Relaxed structures: MoSi2

The outermost plane of Si on both faces of a (001) film of MoSi2 was replaced by Al, Ge or As. The film has 6 atoms in its cell. They relaxed, at the in-plane lattice that an earlier step gave it.

A (001) film of MoSi2, about 8 Å thick, relaxed in LDA (GPAW):
6
Lattice="3.176 0 0 0 3.176 0 0 0 19.4567" pbc="T T F"
Si 0 0 6.614
Mo 1.588 1.588 7.811
Si 0 0 9.105
Si 1.588 1.588 10.352
Mo 0 0 11.646
Si 1.588 1.588 12.843

A (001) film of MoSi2, about 8 Å thick, with Al for the outermost Si, relaxed in LDA (GPAW):
6
Lattice="3.176 0 0 0 3.176 0 0 0 19.2291" pbc="T T F"
Al 0 0 6.36
Mo 1.588 1.588 7.713
Si 0 0 8.947
Si 1.588 1.588 10.282
Mo 0 0 11.516
Al 1.588 1.588 12.869

A (001) film of MoSi2, about 8 Å thick, with Ge for the outermost Si, relaxed in LDA (GPAW):
6
Lattice="3.176 0 0 0 3.176 0 0 0 19.2291" pbc="T T F"
Ge 0 0 6.332
Mo 1.588 1.588 7.715
Si 0 0 8.959
Si 1.588 1.588 10.27
Mo 0 0 11.514
Ge 1.588 1.588 12.897

A (001) film of MoSi2, about 8 Å thick, with As for the outermost Si, relaxed in LDA (GPAW):
6
Lattice="3.176 0 0 0 3.176 0 0 0 19.2291" pbc="T T F"
As 0 0 6.285
Mo 1.588 1.588 7.694
Si 0 0 8.968
Si 1.588 1.588 10.261
Mo 0 0 11.535
As 1.588 1.588 12.944
